Monoclinic Zr2NiSiP from first principles

The starting structure is that of Zr2CoSi2 (C2/m), with Co replaced by Ni, and the Si on one of its sites replaced by P.

Method
VASP relaxed the atoms and the lattice in PBE, with PBE PAW potentials (Si, P, Ni_pv, Zr_sv), a 520 eV cutoff, Gaussian smearing of 0.1 eV and 8×8×3 k-points along the computed cell's own vectors. The spins are collinear and spin–orbit coupling is left out, so no moment has an orbital part. An atom's moment is the part within a sphere round it, so the atoms' moments needn't add up to the cell's.

Computing times, on virtual CPUs of a shared server
Method | k-points | Work | Runs | Total CPU time
PBE (VASP) | 8×8×3 | 1 cell of 10 atoms, relaxed | 7 | 5 h
A total includes any relaxation, mostly from another method's geometry, and further runs for band edges, spin states, other properties or references, whose cells and meshes can differ.

The PBE formation energy is against the pure elements, each relaxed by the same method, and has no fitted corrections. In a test on known compounds, such values lay typically 0.05 eV per atom from measured enthalpies, and over 0.18 in one case of ten. It doesn't show whether the crystal is stable against other compounds.

Structure
The crystal is monoclinic (C2/m). Its 10-atom cell in extended XYZ format, in Å:
10
Lattice="4.8921 -1.9118 -0.0567 4.8921 1.9118 -0.0567 -4.5694 0 8.4502" pbc="T T T"
Si 1.435 0 3.652
Si 3.78 0 4.684
P 4.017 0 0.972
P 1.198 0 7.365
Ni 5.38 0 2.812
Ni -0.165 0 5.525
Zr 1.344 0 0.827
Zr 3.871 0 7.51
Zr -3.026 0 5.714
Zr 8.241 0 2.623

Spin moments in μB, in the same order of atoms:
PBE: 0.00 0.00 0.00 0.00 0.00 0.00 0.00 0.00 0.00 0.00

Results
Property | Method and value
Net spin moment of the 10-atom cell | PBE gives 0.00 μB
Formation energy | PBE gives −1.071 eV/atom
Volume | PBE gives 15.71 Å³ per atom

In PBE the state given has no atom with a moment of 0.1 μB or more, and no gap or one of under 0.1 eV. Its spins started with sizes of 1.5 μB on Ni. The crystal was first relaxed from a start with parallel spins, and two other patterns of signs were then tried at that geometry. Both ended with much the same moments as the first. An order that wasn't tried may lie lower. The relaxation kept the symmetry of the atoms and their starting spins. Any distortions of under 0.02 Å were then averaged out.